Relaxed structures: Cd2Zn3STe4

In Cd2Zn3STe4, every Cd atom was replaced by Mg or Hg. Each began in the structure of Cd2Zn3STe4, and the atoms and the lattice relaxed within its symmetry.

Cd2Zn3STe4 (R3m), relaxed in r2SCAN+rVV10 (our DFT code):
{"group": "R3m", "cell": {"a": 4.315, "c": 53.496}, "sites": [["Cd", "3a", 0, 0, 0.502], ["Cd", "3a", 0, 0, 0.6957], ["S", "3a", 0, 0, 0.2502], ["Te", "3a", 0, 0, 0.0513], ["Te", "3a", 0, 0, 0.4498], ["Te", "3a", 0, 0, 0.6436], ["Te", "3a", 0, 0, 0.8574], ["Zn", "3a", 0, 0, 0.1002], ["Zn", "3a", 0, 0, 0.2936], ["Zn", "3a", 0, 0, 0.9063]]}

Cd2Zn3STe4 (R3m), relaxed in HISS (our DFT code):
{"group": "R3m", "cell": {"a": 4.333, "c": 53.571}, "sites": [["Cd", "3a", 0, 0, 0.304], ["Cd", "3a", 0, 0, 0.4979], ["S", "3a", 0, 0, 0.7498], ["Te", "3a", 0, 0, 0.143], ["Te", "3a", 0, 0, 0.3562], ["Te", "3a", 0, 0, 0.5501], ["Te", "3a", 0, 0, 0.9489], ["Zn", "3a", 0, 0, 0.094], ["Zn", "3a", 0, 0, 0.7063], ["Zn", "3a", 0, 0, 0.8998]]}

Cd2Zn3STe4 (R3m), relaxed in LDA (SIESTA):
{"group": "R3m", "cell": {"a": 4.296, "c": 53.028}, "sites": [["Cd", "3a", 0, 0, 0.3042], ["Cd", "3a", 0, 0, 0.4979], ["S", "3a", 0, 0, 0.7501], ["Te", "3a", 0, 0, 0.1429], ["Te", "3a", 0, 0, 0.3563], ["Te", "3a", 0, 0, 0.55], ["Te", "3a", 0, 0, 0.9491], ["Zn", "3a", 0, 0, 0.0934], ["Zn", "3a", 0, 0, 0.7064], ["Zn", "3a", 0, 0, 0.8998]]}

Mg2Zn3STe4 (R3m), relaxed in r2SCAN+rVV10 (our DFT code):
{"group": "R3m", "cell": {"a": 4.287, "c": 53.242}, "sites": [["Mg", "3a", 0, 0, 0.3036], ["Mg", "3a", 0, 0, 0.4975], ["S", "3a", 0, 0, 0.75], ["Te", "3a", 0, 0, 0.1434], ["Te", "3a", 0, 0, 0.3558], ["Te", "3a", 0, 0, 0.5498], ["Te", "3a", 0, 0, 0.9494], ["Zn", "3a", 0, 0, 0.0941], ["Zn", "3a", 0, 0, 0.7064], ["Zn", "3a", 0, 0, 0.9001]]}

Mg2Zn3STe4 (R3m), relaxed in HISS (our DFT code):
{"group": "R3m", "cell": {"a": 4.3, "c": 53.398}, "sites": [["Mg", "3a", 0, 0, 0.5024], ["Mg", "3a", 0, 0, 0.6965], ["S", "3a", 0, 0, 0.2501], ["Te", "3a", 0, 0, 0.0506], ["Te", "3a", 0, 0, 0.4502], ["Te", "3a", 0, 0, 0.6444], ["Te", "3a", 0, 0, 0.8564], ["Zn", "3a", 0, 0, 0.0999], ["Zn", "3a", 0, 0, 0.2937], ["Zn", "3a", 0, 0, 0.9057]]}

Mg2Zn3STe4 (R3m), relaxed in HSE06 (our DFT code):
{"group": "R3m", "cell": {"a": 4.323, "c": 53.58}, "sites": [["Mg", "3a", 0, 0, 0.5024], ["Mg", "3a", 0, 0, 0.6966], ["S", "3a", 0, 0, 0.2501], ["Te", "3a", 0, 0, 0.0505], ["Te", "3a", 0, 0, 0.4503], ["Te", "3a", 0, 0, 0.6445], ["Te", "3a", 0, 0, 0.8562], ["Zn", "3a", 0, 0, 0.0999], ["Zn", "3a", 0, 0, 0.2938], ["Zn", "3a", 0, 0, 0.9056]]}

Mg2Zn3STe4 (R3m), relaxed in LDA (SIESTA):
{"group": "R3m", "cell": {"a": 4.274, "c": 53.035}, "sites": [["Mg", "3a", 0, 0, 0.5026], ["Mg", "3a", 0, 0, 0.6963], ["S", "3a", 0, 0, 0.2498], ["Te", "3a", 0, 0, 0.0505], ["Te", "3a", 0, 0, 0.4503], ["Te", "3a", 0, 0, 0.6441], ["Te", "3a", 0, 0, 0.8567], ["Zn", "3a", 0, 0, 0.0999], ["Zn", "3a", 0, 0, 0.2934], ["Zn", "3a", 0, 0, 0.9063]]}

Hg2Zn3STe4 (R3m), unstable to distortion according to a learned potential, relaxed in r2SCAN+rVV10 (our DFT code):
{"group": "R3m", "cell": {"a": 4.322, "c": 53.423}, "sites": [["Hg", "3a", 0, 0, 0.5016], ["Hg", "3a", 0, 0, 0.6953], ["S", "3a", 0, 0, 0.2503], ["Te", "3a", 0, 0, 0.0514], ["Te", "3a", 0, 0, 0.4498], ["Te", "3a", 0, 0, 0.6435], ["Te", "3a", 0, 0, 0.8575], ["Zn", "3a", 0, 0, 0.1004], ["Zn", "3a", 0, 0, 0.2937], ["Zn", "3a", 0, 0, 0.9064]]}

Hg2Zn3STe4 (R3m), unstable to distortion according to a learned potential, relaxed in HISS (our DFT code):
{"group": "R3m", "cell": {"a": 4.339, "c": 53.362}, "sites": [["Hg", "3a", 0, 0, 0.5018], ["Hg", "3a", 0, 0, 0.6958], ["S", "3a", 0, 0, 0.2503], ["Te", "3a", 0, 0, 0.0511], ["Te", "3a", 0, 0, 0.4499], ["Te", "3a", 0, 0, 0.6439], ["Te", "3a", 0, 0, 0.8569], ["Zn", "3a", 0, 0, 0.1004], ["Zn", "3a", 0, 0, 0.2939], ["Zn", "3a", 0, 0, 0.906]]}

Hg2Zn3STe4 (R3m), unstable to distortion according to a learned potential, relaxed in HSE06 (our DFT code):
{"group": "R3m", "cell": {"a": 4.368, "c": 53.693}, "sites": [["Hg", "3a", 0, 0, 0.3042], ["Hg", "3a", 0, 0, 0.4981], ["S", "3a", 0, 0, 0.7498], ["Te", "3a", 0, 0, 0.1431], ["Te", "3a", 0, 0, 0.3561], ["Te", "3a", 0, 0, 0.5501], ["Te", "3a", 0, 0, 0.9489], ["Zn", "3a", 0, 0, 0.0939], ["Zn", "3a", 0, 0, 0.7061], ["Zn", "3a", 0, 0, 0.8996]]}

Hg2Zn3STe4 (R3m), unstable to distortion according to a learned potential, relaxed in LDA (SIESTA):
{"group": "R3m", "cell": {"a": 4.311, "c": 53.34}, "sites": [["Hg", "3a", 0, 0, 0.5019], ["Hg", "3a", 0, 0, 0.6952], ["S", "3a", 0, 0, 0.25], ["Te", "3a", 0, 0, 0.0512], ["Te", "3a", 0, 0, 0.45], ["Te", "3a", 0, 0, 0.6434], ["Te", "3a", 0, 0, 0.8576], ["Zn", "3a", 0, 0, 0.1004], ["Zn", "3a", 0, 0, 0.2933], ["Zn", "3a", 0, 0, 0.907]]}

Hg2Zn3STe4 (R3m), held on the lattice of Cd2Zn3STe4, relaxed in r2SCAN (our DFT code):
{"group": "R3m", "cell": {"a": 4.343, "c": 53.728}, "sites": [["Hg", "3a", 0, 0, 0.5016], ["Hg", "3a", 0, 0, 0.6954], ["S", "3a", 0, 0, 0.2504], ["Te", "3a", 0, 0, 0.0514], ["Te", "3a", 0, 0, 0.4498], ["Te", "3a", 0, 0, 0.6436], ["Te", "3a", 0, 0, 0.8575], ["Zn", "3a", 0, 0, 0.1003], ["Zn", "3a", 0, 0, 0.2937], ["Zn", "3a", 0, 0, 0.9063]]}

Hg2Zn3STe4 (R3m), held on the lattice of Cd2Zn3STe4, relaxed in PBEsol (our DFT code):
{"group": "R3m", "cell": {"a": 4.306, "c": 53.23}, "sites": [["Hg", "3a", 0, 0, 0.5017], ["Hg", "3a", 0, 0, 0.6953], ["S", "3a", 0, 0, 0.2502], ["Te", "3a", 0, 0, 0.0514], ["Te", "3a", 0, 0, 0.4498], ["Te", "3a", 0, 0, 0.6436], ["Te", "3a", 0, 0, 0.8575], ["Zn", "3a", 0, 0, 0.1004], ["Zn", "3a", 0, 0, 0.2936], ["Zn", "3a", 0, 0, 0.9066]]}

Hg2Zn3STe4 (R3m), held on the lattice of Cd2Zn3STe4, relaxed in r2SCAN+rVV10 (our DFT code):
{"group": "R3m", "cell": {"a": 4.315, "c": 53.492}, "sites": [["Hg", "3a", 0, 0, 0.5016], ["Hg", "3a", 0, 0, 0.6953], ["S", "3a", 0, 0, 0.2503], ["Te", "3a", 0, 0, 0.0515], ["Te", "3a", 0, 0, 0.4498], ["Te", "3a", 0, 0, 0.6436], ["Te", "3a", 0, 0, 0.8576], ["Zn", "3a", 0, 0, 0.1003], ["Zn", "3a", 0, 0, 0.2937], ["Zn", "3a", 0, 0, 0.9064]]}

Hg2Zn3STe4 (R3m), held on the lattice of Cd2Zn3STe4, relaxed in HISS (our DFT code):
{"group": "R3m", "cell": {"a": 4.332, "c": 53.571}, "sites": [["Hg", "3a", 0, 0, 0.5017], ["Hg", "3a", 0, 0, 0.6957], ["S", "3a", 0, 0, 0.2504], ["Te", "3a", 0, 0, 0.0511], ["Te", "3a", 0, 0, 0.45], ["Te", "3a", 0, 0, 0.644], ["Te", "3a", 0, 0, 0.8569], ["Zn", "3a", 0, 0, 0.1003], ["Zn", "3a", 0, 0, 0.2939], ["Zn", "3a", 0, 0, 0.906]]}

Hg2Zn3STe4 (R3m), held on the lattice of Cd2Zn3STe4, relaxed in HSE06 (our DFT code):
{"group": "R3m", "cell": {"a": 4.36, "c": 53.87}, "sites": [["Hg", "3a", 0, 0, 0.5018], ["Hg", "3a", 0, 0, 0.6957], ["S", "3a", 0, 0, 0.2503], ["Te", "3a", 0, 0, 0.0511], ["Te", "3a", 0, 0, 0.45], ["Te", "3a", 0, 0, 0.644], ["Te", "3a", 0, 0, 0.857], ["Zn", "3a", 0, 0, 0.1003], ["Zn", "3a", 0, 0, 0.2939], ["Zn", "3a", 0, 0, 0.906]]}

Hg2Zn3STe4 (R3m), held on the lattice of Cd2Zn3STe4, relaxed in LDA (SIESTA):
{"group": "R3m", "cell": {"a": 4.296, "c": 53.027}, "sites": [["Hg", "3a", 0, 0, 0.3048], ["Hg", "3a", 0, 0, 0.4981], ["S", "3a", 0, 0, 0.7502], ["Te", "3a", 0, 0, 0.1423], ["Te", "3a", 0, 0, 0.3567], ["Te", "3a", 0, 0, 0.5501], ["Te", "3a", 0, 0, 0.9488], ["Zn", "3a", 0, 0, 0.0928], ["Zn", "3a", 0, 0, 0.7067], ["Zn", "3a", 0, 0, 0.8996]]}
